Relaxed structures: GaAl7P8

A uniaxial stress strained GaAl7P8 along [010]. Positive strain is tensile. Indices refer to the conventional cell of the ordered crystal (Pm). On the hexagonal axes of the simpler crystal in which Al and Ga aren't told apart, [010] is of the type <11-20>. The atoms and the rest of the lattice relaxed, so that the only stress is the imposed one.

GaAl7P8 (Pm), relaxed in PBEsol:
{"group": "Pm", "cell": {"a": 6.337, "b": 7.721, "c": 6.679, "beta": 90.0}, "sites": [["Al", "1a", 0.9999, 0, 0.6664], ["Al", "1b", 0.0001, 0.5, 0.6666], ["Al", "1b", 0.5001, 0.5, 0.3336], ["Al", "2c", 0.0001, 0.2499, 0.1667], ["Al", "2c", 0.4999, 0.2496, "5/6"], ["Ga", "1a", 0.4987, 0, 0.3334], ["P", "1a", 0.1251, 0, 0.3331], ["P", "1a", 0.625, 0, 0.6658], ["P", "1b", 0.1253, 0.5, 0.3331], ["P", "1b", 0.6253, 0.5, 0.6674], ["P", "2c", 0.1252, 0.2499, 0.8331], ["P", "2c", 0.6251, 0.2493, 0.1672]]}

GaAl7P8 (Pm), -2% uniaxial strain along [010], relaxed in r2SCAN:
{"group": "Pm", "cell": {"a": 6.371, "b": 7.576, "c": 6.733, "beta": 90.01}, "sites": [["Al", "1a", 0.9991, 0, 0.3332], ["Al", "1b", 0.4991, 0.5, 0.6667], ["Al", "1b", 0.9993, 0.5, 0.333], ["Al", "2c", 0.499, 0.2497, 0.1671], ["Al", "2c", 0.9992, 0.2499, 0.833], ["Ga", "1a", 0.4981, 0, 0.6671], ["P", "1a", 0.1256, 0, 0.6636], ["P", "1a", 0.626, 0, 0.3372], ["P", "1b", 0.1262, 0.5, 0.6634], ["P", "1b", 0.6262, 0.5, 0.3361], ["P", "2c", 0.126, 0.2499, 0.1635], ["P", "2c", 0.626, 0.2498, 0.8363]]}

GaAl7P8 (Pm), -2% uniaxial strain along [010], relaxed in PBEsol:
{"group": "Pm", "cell": {"a": 6.358, "b": 7.567, "c": 6.724, "beta": 90.01}, "sites": [["Al", "1a", 0.9991, 0, 0.3332], ["Al", "1b", 0.4993, 0.5, 0.6669], ["Al", "1b", 0.9994, 0.5, 0.3329], ["Al", "2c", 0.4991, 0.2496, 0.1671], ["Al", "2c", 0.9992, 0.2499, 0.8329], ["Ga", "1a", 0.498, 0, 0.6672], ["P", "1a", 0.126, 0, 0.6634], ["P", "1a", 0.6258, 0, 0.3379], ["P", "1b", 0.1261, 0.5, 0.6632], ["P", "1b", 0.6261, 0.5, 0.3362], ["P", "2c", 0.126, 0.2499, 0.1633], ["P", "2c", 0.6258, 0.2494, 0.8363]]}

GaAl7P8 (Pm), -1% uniaxial strain along [010], relaxed in r2SCAN:
{"group": "Pm", "cell": {"a": 6.361, "b": 7.654, "c": 6.712, "beta": 90.0}, "sites": [["Al", "1a", 0.9995, 0, 0.3333], ["Al", "1b", 0.4995, 0.5, 0.6665], ["Al", "1b", 0.9997, 0.5, 0.3331], ["Al", "2c", 0.4994, 0.2497, 0.1669], ["Al", "2c", 0.9996, 0.2499, 0.8331], ["Ga", "1a", 0.4984, 0, 0.6669], ["P", "1a", 0.1252, 0, 0.6652], ["P", "1a", 0.6256, 0, 0.3355], ["P", "1b", 0.1258, 0.5, 0.6651], ["P", "1b", 0.6258, 0.5, 0.3345], ["P", "2c", 0.1257, 0.2499, 0.1651], ["P", "2c", 0.6256, 0.2497, 0.8348]]}

GaAl7P8 (Pm), -1% uniaxial strain along [010], relaxed in PBEsol:
{"group": "Pm", "cell": {"a": 6.347, "b": 7.644, "c": 6.702, "beta": 90.0}, "sites": [["Al", "1a", 0.9995, 0, 0.3334], ["Al", "1b", 0.4997, 0.5, 0.6667], ["Al", "1b", 0.9997, 0.5, 0.3331], ["Al", "2c", 0.4995, 0.2496, 0.1669], ["Al", "2c", 0.9996, 0.2499, 0.8331], ["Ga", "1a", 0.4983, 0, 0.6669], ["P", "1a", 0.1255, 0, 0.6651], ["P", "1a", 0.6254, 0, 0.3361], ["P", "1b", 0.1257, 0.5, 0.665], ["P", "1b", 0.6257, 0.5, 0.3344], ["P", "2c", 0.1256, 0.2499, 0.165], ["P", "2c", 0.6254, 0.2493, 0.8346]]}

GaAl7P8 (Pm), +1% uniaxial strain along [010], relaxed in r2SCAN:
{"group": "Pm", "cell": {"a": 6.342, "b": 7.808, "c": 6.668, "beta": 90.0}, "sites": [["Al", "1a", 0.0002, 0, 0.6663], ["Al", "1b", 0.0004, 0.5, 0.6664], ["Al", "1b", 0.5003, 0.5, 0.3339], ["Al", "2c", 0.0004, 0.2499, 0.1664], ["Al", "2c", 0.5001, 0.2497, 0.8335], ["Ga", "1a", 0.499, 0, 0.3337], ["P", "1a", 0.1243, 0, 0.3315], ["P", "1a", 0.6249, 0, 0.668], ["P", "1b", 0.125, 0.5, 0.3315], ["P", "1b", 0.625, 0.5, 0.669], ["P", "2c", 0.125, 0.2499, 0.8314], ["P", "2c", 0.625, 0.2496, 0.1685]]}

GaAl7P8 (Pm), +1% uniaxial strain along [010], relaxed in PBEsol:
{"group": "Pm", "cell": {"a": 6.326, "b": 7.798, "c": 6.656, "beta": 90.0}, "sites": [["Al", "1a", 0.0003, 0, 0.6662], ["Al", "1b", 0.0005, 0.5, 0.6663], ["Al", "1b", 0.5005, 0.5, 0.3338], ["Al", "2c", 0.0005, 0.2499, 0.1663], ["Al", "2c", 0.5003, 0.2496, 0.8336], ["Ga", "1a", 0.499, 0, 0.3338], ["P", "1a", 0.1246, 0, 0.3313], ["P", "1a", 0.6246, 0, 0.6677], ["P", "1b", 0.1249, 0.5, 0.3312], ["P", "1b", 0.6249, 0.5, 0.6693], ["P", "2c", 0.1248, 0.2499, 0.8312], ["P", "2c", 0.6247, 0.2492, 0.169]]}

GaAl7P8 (Pm), +2% uniaxial strain along [010], relaxed in r2SCAN:
{"group": "Pm", "cell": {"a": 6.332, "b": 7.886, "c": 6.645, "beta": 90.01}, "sites": [["Al", "1a", 0.0006, 0, 0.6661], ["Al", "1b", 0.0007, 0.5, 0.6662], ["Al", "1b", 0.5006, 0.5, 0.3341], ["Al", "2c", 0.0008, 0.2499, 0.1661], ["Al", "2c", 0.5004, 0.2497, 0.8338], ["Ga", "1a", 0.4993, 0, 0.334], ["P", "1a", 0.1239, 0, 0.3298], ["P", "1a", 0.6245, 0, 0.6698], ["P", "1b", 0.1246, 0.5, 0.3297], ["P", "1b", 0.6247, 0.5, 0.6707], ["P", "2c", 0.1246, 0.2499, 0.8297], ["P", "2c", 0.6247, 0.2496, 0.1702]]}

GaAl7P8 (Pm), +2% uniaxial strain along [010], relaxed in PBEsol:
{"group": "Pm", "cell": {"a": 6.315, "b": 7.875, "c": 6.632, "beta": 90.01}, "sites": [["Al", "1a", 0.0007, 0, 0.6659], ["Al", "1b", 0.0009, 0.5, 0.6659], ["Al", "1b", 0.5009, 0.5, 0.3342], ["Al", "2c", 0.0009, 0.2498, 0.166], ["Al", "2c", 0.5007, 0.2496, 0.834], ["Ga", "1a", 0.4993, 0, 0.3342], ["P", "1a", 0.1242, 0, 0.3294], ["P", "1a", 0.6242, 0, 0.6697], ["P", "1b", 0.1245, 0.5, 0.3292], ["P", "1b", 0.6245, 0.5, 0.6713], ["P", "2c", 0.1244, 0.2499, 0.8292], ["P", "2c", 0.6244, 0.2492, 0.1709]]}

GaAl7P8 (Pm), +2% uniaxial strain along [010], other dimensions held, relaxed in r2SCAN:
{"group": "Pm", "cell": {"a": 6.352, "b": 7.886, "c": 6.69, "beta": 90.0}, "sites": [["Al", "1a", 0.0006, 0, 0.6662], ["Al", "1b", 0.0007, 0.5, 0.6663], ["Al", "1b", 0.5006, 0.5, 0.334], ["Al", "2c", 0.0008, 0.2499, 0.1663], ["Al", "2c", 0.5004, 0.2497, 0.8336], ["Ga", "1a", 0.4994, 0, 0.3338], ["P", "1a", 0.1239, 0, 0.3307], ["P", "1a", 0.6245, 0, 0.6689], ["P", "1b", 0.1246, 0.5, 0.3307], ["P", "1b", 0.6247, 0.5, 0.6698], ["P", "2c", 0.1246, 0.25, 0.8306], ["P", "2c", 0.6247, 0.2497, 0.1693]]}

GaAl7P8 (Pm), +2% uniaxial strain along [010], other dimensions held, relaxed in PBEsol:
{"group": "Pm", "cell": {"a": 6.337, "b": 7.875, "c": 6.679, "beta": 90.0}, "sites": [["Al", "1a", 0.0007, 0, 0.6661], ["Al", "1b", 0.0009, 0.5, 0.6662], ["Al", "1b", 0.5009, 0.5, 0.334], ["Al", "2c", 0.0009, 0.2499, 0.1662], ["Al", "2c", 0.5007, 0.2496, 0.8338], ["Ga", "1a", 0.4994, 0, 0.334], ["P", "1a", 0.1242, 0, 0.3305], ["P", "1a", 0.6243, 0, 0.6686], ["P", "1b", 0.1245, 0.5, 0.3304], ["P", "1b", 0.6245, 0.5, 0.6701], ["P", "2c", 0.1244, 0.2499, 0.8304], ["P", "2c", 0.6244, 0.2492, 0.1697]]}
